Orthorhombic ScCuHfS4 from first principles

The starting structure is a calculated one from the Alexandria database (agm005062889).

Our DFT code relaxed the cell in r2SCAN, with our DFT code's soft PAW datasets, plane waves to 500 eV, Gaussian smearing of 0.02 eV. That geometry also served for the hybrid HSE06 (VASP).

Computing times, on virtual CPUs of a shared AMD EPYC server
Method | k-points | One run
r2SCAN (our DFT code) | 5×5×5 | 96 s on 1 CPU
r2SCAN+D3(BJ)-ATM (our DFT code) | 5×5×5 | 2 min on 1 CPU
HSE06 (VASP) | 3×3×3 | not given
PBE0+SOC (our DFT code) | 3×3×3 | 4.6 min on 6 CPUs
One run is the wall time to compute the 14-atom cell from scratch, at fixed geometry with those k-points, plus any analysis of its bands, orbitals and charges, which differs between methods.

The formation energy's elemental references include the S8 molecule. For the thermal conductivity, force constants were fitted to randomly displaced supercells, with k-meshes of their own, for the phonons' Boltzmann equation with three-phonon, four-phonon and isotope scattering. The crystal is perfect, ordered and at its 0 K volume, and conduction and scattering by electrons are left out. With r2SCAN or PBEsol, half of about 90 measured crystals came within a fifth and nine in ten within a factor of 2, not counting the softest and most anharmonic, for which no value is given. Heat that tunnels between modes is added, by Wigner's formula. A learned potential lacks long-range dipole forces, and is typically 10 to 25% from DFT.

Method | Band gap (eV) | Formation energy (eV/atom) | Volume per atom (Å³) | Mean lattice thermal conductivity at 300 K (W/(m K))
r2SCAN | 0.18 | −1.683 | 20.02 | 5.15
HSE06 | 0.90 | n/a | n/a | n/a

The r2SCAN gap is so narrow that the bands may be crossed or inverted. PBE0 typically makes a semiconductor's gap 0.5 eV too wide. The hybrid PBE0+SOC in our DFT code disagrees on the band gap, giving 1.55 eV. The machine-learned potential PET-OMAD-S disagrees on the mean lattice thermal conductivity at 300 K, giving 3.52 W/(m K).

At 0 K, r2SCAN finds no imaginary vibration at the zone centre.

data_ScCuHfS4
_symmetry_space_group_name_H-M 'Imma'
_symmetry_Int_Tables_number 74
_cell_length_a 7.341
_cell_length_b 7.343
_cell_length_c 10.401
_cell_angle_alpha 90
_cell_angle_beta 90
_cell_angle_gamma 90
loop_
_atom_site_label
_atom_site_fract_x
_atom_site_fract_y
_atom_site_fract_z
S1 0 0.0076 0.2492
S2 0.2443 0.25 0.0066
Sc1 0 0 0
Cu1 0 0.25 0.6203
Hf1 0.25 0.25 0.25